Relaxed structures: Li2Fe2PAs

A uniaxial stress strained Li2Fe2PAs along [001]. Positive strain is tensile. The atoms and the rest of the lattice relaxed, so that the only stress is the imposed one.

Li2Fe2PAs (P4mm), -0.75% uniaxial strain along [001], relaxed in PBEsol (GPAW):
{"group": "P4mm", "cell": {"a": 3.709, "c": 5.937}, "sites": [["As", "1a", 0, 0, 0.2762], ["Fe", "2c", 0, 0.5, 0.5104], ["Li", "1a", 0, 0, 0.8385], ["Li", "1b", 0.5, 0.5, 0.1563], ["P", "1b", 0.5, 0.5, 0.7082]]}

Li2Fe2PAs (P4mm), -1.5% uniaxial strain along [001], relaxed in PBEsol (GPAW):
{"group": "P4mm", "cell": {"a": 3.715, "c": 5.892}, "sites": [["As", "1a", 0, 0, 0.2755], ["Fe", "2c", 0, 0.5, 0.5105], ["Li", "1a", 0, 0, 0.8381], ["Li", "1b", 0.5, 0.5, 0.1566], ["P", "1b", 0.5, 0.5, 0.7088]]}

Li2Fe2PAs (P4mm), -2.25% uniaxial strain along [001], relaxed in PBEsol (GPAW):
{"group": "P4mm", "cell": {"a": 3.72, "c": 5.847}, "sites": [["As", "1a", 0, 0, 0.2748], ["Fe", "2c", 0, 0.5, 0.5106], ["Li", "1a", 0, 0, 0.8376], ["Li", "1b", 0.5, 0.5, 0.1571], ["P", "1b", 0.5, 0.5, 0.7093]]}

Li2Fe2PAs (P4mm), -2.25% uniaxial strain along [001], other dimensions held, relaxed in PBEsol (GPAW):
{"group": "P4mm", "cell": {"a": 3.704, "c": 5.847}, "sites": [["As", "1a", 0, 0, 0.2736], ["Fe", "2c", 0, 0.5, 0.5105], ["Li", "1a", 0, 0, 0.8378], ["Li", "1b", 0.5, 0.5, 0.1566], ["P", "1b", 0.5, 0.5, 0.7108]]}
